Tetragonal La3Fe2O7 from first principles

La3Fe2O7 was modelled from La3Ni2O7 (I4/mmm) by replacing Ni by Fe.

How was it computed?
Our DFT code relaxed the cell in r2SCAN, with our DFT code's soft PAW datasets, plane waves to 500 eV, Gaussian smearing of 0.1 eV. A copy was also relaxed with PBEsol (our DFT code).

Computing times, on virtual CPUs of a shared AMD EPYC server
Method | k-points | One run
r2SCAN (our DFT code) | 8×8×8 | 2.7 min on 1 CPU
r2SCAN (VASP) | 8×8×8 | not given
PBEsol (our DFT code) | 8×8×8 | 94 s on 1 CPU
r2SCAN-L (VASP) | 8×8×8 | not given
r2SCAN+rVV10 (our DFT code) | 8×8×8 | 1.9 min on 1 CPU
PBEsol+DMFT (w2dynamics) | 10×10×10 | not given
One run is the wall time to compute the 12-atom cell from scratch, at fixed geometry with those k-points, plus any analysis of its bands, orbitals and charges, which differs between methods. DMFT's k-points and times are for primitive cells, which can have fewer atoms, and one run covers its bands and all the iterations of its loop.

A machine-learned potential finds that this structure, once disturbed, distorts and gains at least 67 meV per atom. r2SCAN tends to overstate a metal's moments. r2SCAN often misses the gap of magnetic compounds like this one. Bulk La3Fe2O7 was computed with parallel spins. At its relaxed geometry under PBEsol, the lower of two antiparallel starts ends within 15 meV per magnetic atom, so the true order is left open. That test may not hold for r2SCAN, which finds much larger moments.

Where are the atoms?
The crystal is tetragonal (I4/mmm). Its primitive cell in fractional coordinates:
a, b, c = 3.892, 3.892, 10.683 Å; α, β, γ = 100.49°, 79.51°, 90°
O 0.5 0.5 0
O 0.2933 0.7067 0.4134
O 0.7067 0.2933 0.5866
O 0.5987 0.9013 0.8026
O 0.4013 0.0987 0.1974
O 0.0987 0.4013 0.8026
O 0.9013 0.5987 0.1974
Fe 0.404 0.596 0.1921
Fe 0.596 0.404 0.8079
La 0 0 0
La 0.1806 0.8194 0.6387
La 0.8194 0.1806 0.3613

What does the calculation predict?
Formation energy (eV/atom): r2SCAN gives −2.841
Spin moment per atom (μB): r2SCAN gives 0.71, PBEsol gives 0.43
Volume per atom (Å³): r2SCAN gives 13.03

It has no band gap in r2SCAN, and the states at the Fermi level are mainly Fe d. The hybrid HSE06 in our DFT code has no result, as its electronic state failed the program's own checks. Dynamical mean-field theory (PBEsol+DMFT in w2dynamics; U = 7.2 eV and J = 0.82 eV on Fe d; a static U of 8 eV on O p; no 4f states) describes the paramagnet at 600 K. Such results depend on U and J, and some true Mott insulators stay metals. The paramagnet is a bad metal with frozen moments, and no quasiparticles at the Fermi level. It has unscreened d moments of up to 4.7 μB.

What is known of its stability?
At 0 K, the machine-learned potential MACE-MPA-0 finds it unstable, with imaginary vibration at the zone centre (down to 293i cm⁻¹).